Computed properties of Cs2Pb2ClBr5 (Fmm2)

The starting structure is that of CsPbBr3 (I4/mcm), with 1/6 of the Br replaced by Cl in one ordered arrangement.

The geometry is from PBEsol (Quantum ESPRESSO, 40 Ry cutoff) under symmetry constraints. Single-point runs followed with the hybrid PBE0@PBE (GPAW). Values from the machine-learned potential SevenNet-l3i5 follow a separate relaxation.

Computing times, on virtual CPUs of a shared server
Method | k-points | One run
PBEsol (Quantum ESPRESSO) | 4×4×4 | 2.6 min on 8 CPUs
r2SCAN (VASP) | 4×4×4 | not given
PBE0@PBE (GPAW) | 2×2×2 | not given
SevenNet-l3i5 | n/a | under 1 s on 1 CPU
One run is the wall time to compute the 10-atom cell from scratch, at fixed geometry with those k-points, plus any analysis of its bands, orbitals and charges, which differs between methods.

Spin-orbit coupling is left out of the properties listed below, though the crystal holds Pb. The formation energy's elemental references include the Br2 molecule.

Property | Method and value
Band gap (eV) | PBEsol gives 1.69, PBE0@PBE gives 3.03
Formation energy (eV/atom) | PBEsol gives −1.456, SevenNet-l3i5 gives −1.436
Volume per atom (Å³) | PBEsol gives 38.17, SevenNet-l3i5 gives 41.05
Bulk modulus (GPa) | SevenNet-l3i5 gives 17
Harmonic-mean electron mass (m_e) | PBEsol gives 0.222
Harmonic-mean hole mass (m_e) | PBEsol gives 0.22

In PBEsol the gap is direct; the valence edge is mainly Br p and Pb s; the conduction edge is mainly Pb p.

At 0 K, PBEsol in the program VASP finds a vibration that is very soft or unstable, though local-orbital LDA in the program CP2K finds no imaginary vibration at the zone centre.

The crystal is orthorhombic, Fmm2 (No. 42), with a = 11.171 Å, b = 11.900 Å, c = 11.485 Å. Its sites are Cl 4a (0, 0, 0.8204); Br 8b (1/4, 1/4, 0.2528), 8d (0.3163, 0, 0.0012), 4a (0, 0, 0.1841); Cs 8c (0, 0.2567, 0.4914); Pb 8d (0.2555, 0, 0.2523).